Relaxed structures: Al4CO4

In Al4CO4, one C atom in 6 was replaced by Se or Br. All runs used one cell of 54 atoms, in which the atoms and the lattice relaxed.

Al4CO4 (Cmc21), relaxed in r2SCAN+D4:
{"group": "Cmc2_1", "cell": {"a": 5.73, "b": 8.508, "c": 9.072}, "sites": [["Al", "4a", 0, 0.0612, 0.999], ["Al", "4a", 0, 0.3984, 0.9187], ["Al", "8b", 0.2288, 0.3352, 0.2089], ["C", "4a", 0, 0.195, 0.8244], ["O", "4a", 0, 0.194, 0.1551], ["O", "4a", 0, 0.4415, 0.2985], ["O", "8b", 0.2449, 0.0659, 0.5329]]}

Se substituting for C in Al4CO4 (Cmc21), 1 in 6, relaxed in HSE06:
54
Lattice="0 8.7626 -0.1198 0 -0.1293 9.3854 8.4993 -4.3813 0.0599" pbc="T T T"
Al 2.833 3.749 0.098
Al 2.833 0.874 0.645
Al 5.786 5.202 0.796
Al 8.379 0.821 0.856
C 5.714 -1.738 1.634
C 8.451 2.643 1.574
O 2.833 -0.542 1.714
C 2.833 2.553 1.687
O 5.729 3.911 1.994
O 8.437 -0.471 2.054
Al 1.533 7.363 2.46
Al 4.134 -1.4 2.58
Al 1.231 2.872 2.689
Al 4.435 2.872 2.689
Al 7.141 -1.392 2.828
Al 7.024 2.99 2.768
O 2.833 6.102 2.922
O 8.378 -2.627 3.321
O 5.787 1.754 3.261
O 1.366 -0.287 4.047
O 4.3 -0.287 4.047
Al 2.833 4.838 4.215
O 1.438 3.739 4.29
O 4.228 3.739 4.29
O 7.111 3.787 4.405
O 7.054 -0.594 4.465
Al 8.408 -3.775 4.719
Al 5.757 0.606 4.659
Al 2.833 -0.256 4.989
Al 0.022 3.404 5.453
Al 5.645 3.404 5.453
Se 2.833 6.476 5.866
C 5.746 1.629 6.337
C 8.42 -2.752 6.397
O 2.833 0.72 6.4
O 0.16 4.672 6.651
O 5.507 4.672 6.651
Al 1.489 1.349 7.439
Al 4.177 1.349 7.439
Al 6.855 -3.147 7.511
Al 7.311 1.234 7.451
Al 1.488 5.41 7.714
Al 4.178 5.41 7.714
O 0.132 6.721 7.996
O 5.535 -2.042 8.115
O 2.833 2.412 8.124
O 1.382 0.375 8.978
O 4.284 0.375 8.978
O 7.146 4.736 8.992
O 7.019 0.355 9.052
O 1.31 4.541 9.289
O 4.356 4.541 9.289
Al 0.026 7.992 9.252
Al 5.641 -0.77 9.371

Se substituting for C in Al4CO4 (Cmc21), 1 in 6, relaxed in PBEsol:
54
Lattice="0 8.6234 -0.0965 0 -0.1022 9.3824 8.5887 -4.3117 0.0483" pbc="T T T"
Al 0.003 8.087 -0.061
Al 5.723 -0.536 0.036
Al 2.863 3.75 0.096
Al 2.863 0.907 0.694
Al 8.499 0.819 0.847
Al 5.816 5.13 0.799
C 5.754 -1.684 1.641
C 8.56 2.627 1.593
C 2.863 2.604 1.706
O 2.863 -0.435 1.828
O 8.523 -0.519 2
O 5.792 3.792 1.952
Al 1.556 7.239 2.502
Al 4.169 -1.384 2.598
Al 1.194 2.718 2.653
Al 4.532 2.718 2.653
Al 7.207 -1.399 2.828
Al 7.107 2.913 2.779
O 2.863 5.934 2.76
O 8.435 -2.71 3.246
O 5.879 1.602 3.198
Al 2.863 4.556 3.921
O 1.398 -0.401 4.174
O 4.327 -0.401 4.174
O 1.421 3.562 4.251
O 4.305 3.562 4.251
O 7.165 3.703 4.427
O 7.15 -0.608 4.476
Al 8.513 -3.759 4.738
Al 5.801 0.553 4.69
Al 2.863 -0.464 5.155
Al 0.048 3.402 5.493
Al 5.678 3.402 5.493
Se 2.863 5.958 5.738
C 5.778 1.618 6.343
C 8.537 -2.694 6.391
O 2.863 0.54 6.555
O 0.18 4.715 6.666
O 5.546 4.715 6.666
Al 7.371 1.29 7.439
Al 6.943 -3.021 7.488
Al 1.51 1.371 7.459
Al 4.216 1.371 7.459
Al 1.488 5.656 7.777
Al 4.238 5.656 7.777
O 2.863 2.514 8.029
O 0.047 6.812 7.964
O 5.679 -1.811 8.06
O 7.204 4.771 9.023
O 1.377 0.511 9.066
O 4.349 0.511 9.066
O 7.11 0.459 9.072
O 1.332 4.54 9.214
O 4.394 4.54 9.214

Se substituting for C in Al4CO4 (Cmc21), 1 in 6, relaxed in r2SCAN:
54
Lattice="0 8.7188 -0.1182 0 -0.1269 9.3963 8.5078 -4.3594 0.0591" pbc="T T T"
Al 2.836 3.749 0.094
Al 2.836 0.875 0.662
Al 5.793 5.174 0.804
Al 8.387 0.814 0.863
C 5.717 -1.722 1.635
C 8.462 2.637 1.575
O 2.836 -0.527 1.734
C 2.836 2.555 1.685
O 5.736 3.884 2
O 8.443 -0.476 2.059
Al 1.534 7.318 2.466
Al 4.138 -1.401 2.584
Al 1.222 2.828 2.682
Al 4.45 2.828 2.682
Al 7.144 -1.395 2.834
Al 7.036 2.964 2.775
O 2.836 6.037 2.874
O 5.804 1.708 3.243
O 8.376 -2.651 3.303
O 1.373 -0.307 4.072
O 4.299 -0.307 4.072
Al 2.836 4.768 4.157
O 1.434 3.686 4.288
O 4.238 3.686 4.288
O 7.112 3.758 4.418
O 7.068 -0.602 4.477
Al 8.418 -3.768 4.728
Al 5.762 0.591 4.669
Al 2.836 -0.293 5.026
Al 0.029 3.397 5.474
Al 5.643 3.397 5.474
Se 2.836 6.357 5.825
C 5.75 1.62 6.344
C 8.43 -2.739 6.403
O 2.836 0.675 6.441
O 0.179 4.671 6.668
O 5.493 4.671 6.668
Al 6.86 -3.115 7.516
Al 7.32 1.245 7.457
Al 1.49 1.358 7.45
Al 4.182 1.358 7.45
Al 1.493 5.459 7.754
Al 4.179 5.459 7.754
O 0.121 6.735 7.995
O 5.551 -1.984 8.113
O 2.836 2.453 8.091
O 1.385 0.406 9.005
O 4.287 0.406 9.005
O 7.152 4.738 9.007
O 7.028 0.378 9.066
O 1.292 4.508 9.284
O 4.379 4.508 9.284
Al 0.024 7.981 9.275
Al 5.648 -0.738 9.393

Se substituting for C in Al4CO4 (Cmc21), 1 in 6, relaxed in r2SCAN+D4:
54
Lattice="0 8.5816 -0.0916 0 -0.097 9.3398 8.5385 -4.2908 0.0458" pbc="T T T"
Al 0.003 8.055 -0.059
Al 5.69 -0.526 0.033
Al 2.846 3.727 0.09
Al 2.846 0.892 0.697
Al 8.453 0.811 0.844
Al 5.778 5.101 0.799
C 5.718 -1.678 1.632
C 8.513 2.613 1.586
C 2.846 2.584 1.694
O 2.846 -0.439 1.822
O 5.757 3.773 1.944
O 8.474 -0.518 1.99
Al 1.547 7.201 2.497
Al 4.145 -1.381 2.589
Al 1.188 2.704 2.64
Al 4.504 2.704 2.64
Al 7.167 -1.399 2.811
Al 7.063 2.891 2.765
O 2.846 5.901 2.766
O 8.39 -2.703 3.225
O 5.84 1.588 3.179
Al 2.846 4.534 3.921
O 1.394 -0.405 4.16
O 4.298 -0.405 4.16
O 1.411 3.546 4.23
O 4.281 3.546 4.23
O 7.109 -0.607 4.45
O 7.121 3.683 4.404
Al 8.464 -3.744 4.712
Al 5.767 0.546 4.666
Al 2.846 -0.466 5.143
Al 0.048 3.392 5.474
Al 5.645 3.392 5.474
Se 2.846 5.922 5.722
C 5.745 1.611 6.312
C 8.486 -2.68 6.358
O 2.846 0.535 6.531
O 0.18 4.698 6.64
O 5.512 4.698 6.64
Al 7.333 1.293 7.404
Al 1.502 1.374 7.424
Al 4.19 1.374 7.424
Al 6.898 -2.998 7.45
Al 1.49 5.66 7.76
Al 4.202 5.659 7.76
O 0.047 6.796 7.926
O 5.645 -1.786 8.018
O 2.846 2.522 7.974
O 1.37 0.521 9.025
O 4.323 0.521 9.025
O 7.072 0.466 9.031
O 7.159 4.757 8.986
O 1.325 4.523 9.169
O 4.367 4.523 9.169

Br substituting for C in Al4CO4 (Cmc21), 1 in 6, spin-polarized, relaxed in HSE06:
54
Lattice="0 8.7336 -0.1249 0 -0.1336 9.3835 8.4741 -4.3668 0.0624" pbc="T T T"
Al 0.012 8.103 -0.114
Al 5.637 -0.631 0.011
Al 2.825 3.699 0.102
Al 2.825 0.849 0.686
Al 5.739 5.154 0.805
Al 8.385 0.788 0.867
C 5.696 -1.752 1.641
C 8.428 2.615 1.578
C 2.825 2.54 1.673
O 2.825 -0.531 1.782
O 8.443 -0.523 2.041
O 5.68 3.844 1.978
Al 1.524 7.311 2.493
Al 4.126 -1.423 2.618
Al 1.247 2.79 2.726
Al 4.403 2.79 2.726
Al 7.133 -1.411 2.83
Al 6.99 2.955 2.768
O 2.825 6.021 2.845
O 8.346 -2.666 3.329
O 5.777 1.701 3.267
O 1.341 -0.37 4.101
O 4.308 -0.37 4.101
Al 2.825 4.784 4.125
O 1.416 3.751 4.284
O 4.234 3.751 4.284
O 7.065 3.755 4.41
O 7.058 -0.612 4.472
Al 8.376 -3.802 4.739
Al 2.825 0.425 4.718
Al 5.748 0.565 4.677
Al 0.041 3.393 5.47
Al 5.609 3.393 5.47
Br 2.825 6.523 5.635
C 5.725 1.613 6.347
C 8.398 -2.754 6.409
O 2.825 0.536 6.486
O 0.211 4.691 6.644
O 5.439 4.691 6.644
Al 1.493 1.295 7.446
Al 4.157 1.295 7.446
Al 6.822 -3.136 7.514
Al 7.302 1.231 7.451
Al 1.5 5.473 7.733
Al 4.15 5.473 7.733
O 0.134 6.737 7.973
O 5.516 -1.996 8.098
O 2.825 2.428 8.061
O 7.027 0.341 9.05
O 1.372 0.379 9.019
O 4.277 0.379 9.019
O 7.097 4.707 8.987
O 1.345 4.54 9.26
O 4.305 4.54 9.26

Br substituting for C in Al4CO4 (Cmc21), 1 in 6, spin-polarized, relaxed in PBEsol:
54
Lattice="0 8.7285 -0.1208 0 -0.1289 9.3961 8.5153 -4.3643 0.0604" pbc="T T T"
Al 0.012 8.106 -0.105
Al 5.664 -0.622 0.016
Al 2.838 3.708 0.107
Al 2.838 0.854 0.687
Al 5.768 5.157 0.808
Al 8.425 0.793 0.868
C 5.724 -1.746 1.641
C 8.468 2.618 1.581
C 2.838 2.543 1.679
O 2.838 -0.534 1.784
O 8.487 -0.524 2.045
O 5.705 3.84 1.984
Al 1.529 7.298 2.501
Al 4.148 -1.43 2.622
Al 1.253 2.777 2.731
Al 4.424 2.777 2.731
Al 7.164 -1.413 2.834
Al 7.028 2.951 2.774
O 2.838 6.002 2.844
O 8.381 -2.68 3.325
O 5.811 1.684 3.265
O 1.349 -0.376 4.113
O 4.327 -0.376 4.113
Al 2.838 4.77 4.137
O 1.422 3.735 4.301
O 4.255 3.735 4.301
O 7.102 3.743 4.426
O 7.09 -0.621 4.486
Al 2.838 0.442 4.712
Al 5.774 0.559 4.692
Al 8.418 -3.805 4.752
Al 0.039 3.387 5.483
Al 5.638 3.387 5.483
Br 2.838 6.527 5.646
C 8.439 -2.753 6.42
C 5.753 1.611 6.359
O 2.838 0.535 6.491
O 0.212 4.7 6.649
O 5.465 4.7 6.649
Al 6.857 -3.123 7.52
Al 7.335 1.241 7.459
Al 1.498 1.304 7.454
Al 4.179 1.304 7.454
Al 1.509 5.489 7.736
Al 4.168 5.489 7.736
O 0.134 6.754 7.977
O 5.543 -1.974 8.098
O 2.838 2.443 8.067
O 1.378 0.393 9.035
O 4.298 0.393 9.035
O 7.131 4.717 9.003
O 7.061 0.352 9.064
O 1.35 4.548 9.27
O 4.327 4.548 9.27

Br substituting for C in Al4CO4 (Cmc21), 1 in 6, spin-polarized, relaxed in r2SCAN:
54
Lattice="0 8.7147 -0.1251 0 -0.1336 9.3809 8.4822 -4.3573 0.0626" pbc="T T T"
Al 0.011 8.096 -0.109
Al 5.643 -0.619 0.016
Al 2.827 3.699 0.1
Al 2.827 0.848 0.691
Al 5.744 5.143 0.808
Al 8.393 0.785 0.871
C 5.7 -1.746 1.641
C 8.437 2.611 1.578
C 2.827 2.539 1.671
O 2.827 -0.53 1.786
O 8.451 -0.527 2.041
O 5.686 3.83 1.979
Al 1.525 7.288 2.493
Al 4.13 -1.426 2.619
Al 1.245 2.77 2.721
Al 4.41 2.77 2.721
Al 7.138 -1.417 2.829
Al 6.999 2.94 2.767
O 2.827 5.994 2.832
O 8.35 -2.68 3.318
O 5.787 1.677 3.255
O 1.348 -0.375 4.107
O 4.307 -0.375 4.107
Al 2.827 4.754 4.11
O 1.414 3.728 4.283
O 4.241 3.728 4.283
O 7.069 3.737 4.412
O 7.068 -0.62 4.475
Al 8.382 -3.803 4.74
Al 2.827 0.439 4.712
Al 5.755 0.554 4.678
Al 0.043 3.386 5.476
Al 5.612 3.386 5.476
Br 2.827 6.484 5.629
C 5.731 1.607 6.345
C 8.406 -2.751 6.408
O 2.827 0.532 6.484
O 0.217 4.689 6.644
O 5.438 4.689 6.644
Al 7.308 1.236 7.448
Al 1.493 1.297 7.442
Al 4.161 1.297 7.442
Al 6.829 -3.122 7.51
Al 1.504 5.489 7.737
Al 4.151 5.489 7.737
O 2.827 2.438 8.047
O 0.129 6.744 7.964
O 5.525 -1.971 8.089
O 1.375 0.388 9.021
O 4.28 0.388 9.021
O 7.101 4.706 8.988
O 7.036 0.348 9.05
O 1.341 4.532 9.253
O 4.314 4.532 9.253

Br substituting for C in Al4CO4 (Cmc21), 1 in 6, spin-polarized, relaxed in r2SCAN+D4:
54
Lattice="0 8.6797 -0.1237 0 -0.1319 9.3574 8.4701 -4.3399 0.0619" pbc="T T T"
Al 0.011 8.072 -0.105
Al 5.636 -0.608 0.019
Al 2.823 3.691 0.098
Al 2.823 0.848 0.693
Al 5.736 5.124 0.807
Al 8.381 0.784 0.869
C 5.691 -1.736 1.636
C 8.426 2.604 1.574
C 2.823 2.535 1.668
O 2.823 -0.527 1.785
O 8.438 -0.527 2.036
O 5.679 3.813 1.974
Al 1.523 7.255 2.489
Al 4.124 -1.425 2.613
Al 1.24 2.751 2.712
Al 4.406 2.751 2.712
Al 7.126 -1.417 2.823
Al 6.99 2.923 2.761
O 2.823 5.958 2.814
O 5.781 1.657 3.239
O 8.336 -2.683 3.301
O 1.346 -0.383 4.103
O 4.301 -0.383 4.103
Al 2.823 4.722 4.091
O 1.41 3.704 4.273
O 4.237 3.704 4.273
O 7.059 3.714 4.406
O 7.058 -0.625 4.467
Al 8.371 -3.794 4.731
Al 2.823 0.435 4.705
Al 5.746 0.546 4.669
Al 0.044 3.374 5.467
Al 5.603 3.374 5.467
Br 2.823 6.441 5.61
C 5.722 1.599 6.33
C 8.395 -2.741 6.392
O 2.823 0.52 6.474
O 0.221 4.678 6.627
O 5.426 4.678 6.627
Al 7.3 1.238 7.428
Al 1.492 1.296 7.424
Al 4.155 1.296 7.424
Al 6.817 -3.102 7.489
Al 1.503 5.486 7.72
Al 4.143 5.486 7.72
O 0.128 6.734 7.938
O 2.823 2.442 8.016
O 5.519 -1.946 8.061
O 1.372 0.398 9.004
O 4.275 0.398 9.004
O 7.026 0.356 9.028
O 7.091 4.696 8.966
O 1.337 4.517 9.227
O 4.31 4.517 9.227
